Computed properties of OsAl2B2 (P4/mbm)

This crystal was modelled from FeAl2B2 (P4/mbm) by replacing Fe by Os.

Method
r2SCAN: meta-GGA DFT (our DFT code), gave the structure
HSE06: hybrid DFT (our DFT code), relaxed for itself
PBEsol: plane-wave DFT (our DFT code), relaxed for itself
SevenNet-0: machine-learned potential, relaxed for itself

Computing times, on virtual CPUs of a shared AMD EPYC server
Method | k-points | One run
r2SCAN (our DFT code) | 6×6×10 | 42 s on 1 CPU
r2SCAN (VASP) | 6×6×10 | not given
PBEsol (our DFT code) | 6×6×10 | 24 s on 1 CPU
MGGAC (VASP) | 6×6×10 | not given
r2SCAN (our DFT code, second run) | 6×6×10 | 23 s on 1 CPU
HSE06 (our DFT code) | 6×6×10 | 35 s on 4 CPUs
SevenNet-0 | n/a | under 1 s on 1 CPU
One run is the wall time to compute the 10-atom cell from scratch, at fixed geometry with those k-points, plus any analysis of its bands, orbitals and charges, which differs between methods.

HSE06 tends to make a metal's bands too wide and its moments too large, so a GGA is often nearer to measurement. The density of states is a broadened average over interpolated bands, and can be 20% or more from the value at the Fermi level itself.

Structure
The crystal is tetragonal (P4/mbm). Its primitive cell in POSCAR format:
OsAl2B2
1.0
5.7301 0 0
0 5.7301 0
0 0 3.1648
B Al Os
4 4 2
Direct
0.3942 0.8942 0
0.6058 0.1058 0
0.1058 0.3942 0
0.8942 0.6058 0
0.1792 0.6792 0.5
0.8208 0.3208 0.5
0.3208 0.1792 0.5
0.6792 0.8208 0.5
0 0 0
0.5 0.5 0

Properties
Property | r2SCAN | HSE06 | PBEsol | SevenNet-0
Formation energy (eV/atom) | −0.272 | −0.310 | −0.246 | −0.271
Volume per atom (Å³) | 10.39 | 10.33 | 10.35 | 10.41
Bulk modulus (GPa) | 239 | 246 | 237 | 248
Density of states at E_F (states/eV per atom) | 0.22 | 0.15 | 0.25 | n/a
Shear modulus (GPa) | 133 | 132 | 130 | 80
Debye temperature from elasticity (K) | 601 | 598 | 594 | 473
Highest phonon at Γ (cm⁻¹) | n/a | n/a | 781 | 798

It has no band gap in r2SCAN, and the states at the Fermi level are mainly B p and Os d. It has none in HSE06 either.

Stability
At 0 K, PBEsol finds no imaginary vibration at the zone centre.